Relaxed structures: SrScCu10

Hydrostatic pressure was applied to SrScCu10. The atoms and the lattice relaxed at each pressure.

SrScCu10 (P6/mmm), at 4 GPa, relaxed in PBE (VASP):
{"group": "P6/mmm", "cell": {"a": 5.003, "c": 8.104}, "sites": [["Cu", "2c", "1/3", "2/3", 0], ["Cu", "2d", "1/3", "2/3", 0.5], ["Cu", "6i", 0, 0.5, 0.2546], ["Sc", "1b", 0, 0, 0.5], ["Sr", "1a", 0, 0, 0]]}

SrScCu10 (P6/mmm), at 8 GPa, relaxed in PBE (VASP):
{"group": "P6/mmm", "cell": {"a": 4.944, "c": 8.039}, "sites": [["Cu", "2c", "1/3", "2/3", 0], ["Cu", "2d", "1/3", "2/3", 0.5], ["Cu", "6i", 0, 0.5, 0.2543], ["Sc", "1b", 0, 0, 0.5], ["Sr", "1a", 0, 0, 0]]}

SrScCu10 (P6/mmm), at 16 GPa, relaxed in PBE (VASP):
{"group": "P6/mmm", "cell": {"a": 4.847, "c": 7.929}, "sites": [["Cu", "2c", "1/3", "2/3", 0], ["Cu", "2d", "1/3", "2/3", 0.5], ["Cu", "6i", 0, 0.5, 0.2539], ["Sc", "1b", 0, 0, 0.5], ["Sr", "1a", 0, 0, 0]]}
